Computed properties of HfWN (P3m1)

This crystal was built from HfWC (P3m1; itself made from Ta2C by substitution) by replacing C by N.

Method
The DFT code relaxed the cell in PBEsol, with the DFT code's soft PAW datasets, plane waves to 420 eV, Gaussian smearing of 0.1 eV. A copy was also relaxed with the machine-learned potential SevenNet-0.

Computing times, on virtual CPUs of a shared Intel Xeon (Granite Rapids) server
Method | k-points | One run
PBEsol | 14×14×8 | 49 s on 1 CPU
r2SCAN | 14×14×8 | 68 s on 1 CPU
SevenNet-0 | n/a | under 1 s on 1 CPU
One run is the wall time to compute the 3-atom cell from scratch, at fixed geometry with those k-points, plus any analysis of its bands, orbitals and charges, which differs between methods.

The plasma energy is the unscreened one, from the bands' slopes on the Fermi surface, which was sampled on a fine grid of its own, and not on the k-mesh. It is not the plasmon's energy, which is shifted by transitions between bands. Among metals that have been measured, Drude fits to optical data mostly come within 10% of such values for simple and noble metals. They are up to about 40% lower for transition metals and their compounds, and lower still for strongly correlated ones. The mean over directions is a root mean square. Spin-orbit coupling can matter with Hf and W: in tests on metals with 5d elements, it lowered the plasma energy by 5% typically and 17% at most. The product ρλ of resistivity and mean free path follows from the Fermi surface alone, which was sampled on a fine grid of its own, and not on the k-mesh. It assumes one mean free path λ for all electrons, and gives neither ρ nor λ by itself. The smaller it is, the less resistivity a thin film's or wire's surfaces add. As a guide to real films it is rough: among metals that have been measured, fits to resistivity against thickness match it for some, and are larger for most, at times tenfold. The mean over directions is a harmonic one. Spin-orbit coupling can matter with Hf and W: in tests on W and Pt, it raised ρλ by 10 to 25%.

Properties
Method | Formation energy (eV/atom) | Volume per atom (Å³) | Drude plasma energy (mean over directions), in eV | Resistivity times mean free path, ρλ (mean over directions), in 10⁻¹⁶ Ω m²
PBEsol | −0.779 | 13.39 | 5.09 | 13.1
SevenNet-0 | −0.762 | 13.66 | n/a | n/a

It has no band gap in PBEsol, and the states at the Fermi level are mainly W d and Hf d.

Stability
At 0 K, r2SCAN in a DFT program finds no imaginary vibration at the zone centre.

Structure
The crystal is trigonal (P3m1). Its primitive cell in POSCAR format:
HfWN
1.0
3.1108 0 0
-1.5554 2.694 0
0 0 4.7944
N Hf W
1 1 1
Direct
0 0 0.9908
0.3333 0.6667 0.2555
0.6667 0.3333 0.7538